Relaxed structures: Zr4RuSi4

Shear strain was applied to Zr4RuSi4 between [010] and [001]. The strain is the decrease of the right angle between them, in hundredths of a radian. Indices refer to the conventional cell of the ordered crystal (C2/m). Only the atoms relaxed in the strained cells.

Zr4RuSi4 (C2/m), +1.2% shear strain between [010] and [001], relaxed in r2SCAN (VASP):
{"group": "P-1", "cell": {"a": 3.811, "b": 5.285, "c": 8.653, "alpha": 98.48, "beta": 102.15, "gamma": 110.9}, "sites": [["Ru", "1a", 0, 0, 0], ["Si", "2i", 0.004, 0.3932, 0.6146], ["Si", "2i", 0.318, 0.7821, 0.8517], ["Zr", "2i", 0.2745, 0.1633, 0.385], ["Zr", "2i", 0.4018, 0.6477, 0.1557]]}

Zr4RuSi4 (C2/m), +1.2% shear strain between [010] and [001], relaxed in PBEsol (VASP):
{"group": "P-1", "cell": {"a": 3.782, "b": 5.251, "c": 8.605, "alpha": 98.33, "beta": 102.12, "gamma": 110.88}, "sites": [["Ru", "1a", 0, 0, 0], ["Si", "2i", 0.0021, 0.3901, 0.6142], ["Si", "2i", 0.317, 0.7807, 0.8508], ["Zr", "2i", 0.2748, 0.164, 0.3848], ["Zr", "2i", 0.402, 0.6483, 0.1553]]}

Zr4RuSi4 (C2/m), +2.4% shear strain between [010] and [001], relaxed in r2SCAN (VASP):
{"group": "P-1", "cell": {"a": 3.811, "b": 5.278, "c": 8.635, "alpha": 98.76, "beta": 101.6, "gamma": 110.71}, "sites": [["Ru", "1a", 0, 0, 0], ["Si", "2i", 0.0041, 0.3933, 0.6147], ["Si", "2i", 0.3191, 0.782, 0.8517], ["Zr", "2i", 0.2747, 0.1632, 0.385], ["Zr", "2i", 0.402, 0.6478, 0.1557]]}

Zr4RuSi4 (C2/m), +2.4% shear strain between [010] and [001], relaxed in PBEsol (VASP):
{"group": "P-1", "cell": {"a": 3.782, "b": 5.244, "c": 8.587, "alpha": 98.61, "beta": 101.57, "gamma": 110.68}, "sites": [["Ru", "1a", 0, 0, 0], ["Si", "2i", 0.0021, 0.3902, 0.6142], ["Si", "2i", 0.3181, 0.7806, 0.8508], ["Zr", "2i", 0.2751, 0.1639, 0.3848], ["Zr", "2i", 0.4023, 0.6485, 0.1553]]}

Zr4RuSi4 (C2/m), +3.6% shear strain between [010] and [001], relaxed in r2SCAN (VASP):
{"group": "P-1", "cell": {"a": 3.811, "b": 5.271, "c": 8.617, "alpha": 99.04, "beta": 101.05, "gamma": 110.51}, "sites": [["Ru", "1a", 0, 0, 0], ["Si", "2i", 0.0042, 0.3935, 0.6147], ["Si", "2i", 0.3202, 0.7818, 0.8517], ["Zr", "2i", 0.275, 0.163, 0.385], ["Zr", "2i", 0.4022, 0.648, 0.1556]]}

Zr4RuSi4 (C2/m), +3.6% shear strain between [010] and [001], relaxed in PBEsol (VASP):
{"group": "P-1", "cell": {"a": 3.782, "b": 5.237, "c": 8.569, "alpha": 98.89, "beta": 101.02, "gamma": 110.48}, "sites": [["Ru", "1a", 0, 0, 0], ["Si", "2i", 0.0021, 0.3904, 0.6142], ["Si", "2i", 0.3192, 0.7804, 0.8508], ["Zr", "2i", 0.2754, 0.1637, 0.3848], ["Zr", "2i", 0.4027, 0.6487, 0.1552]]}
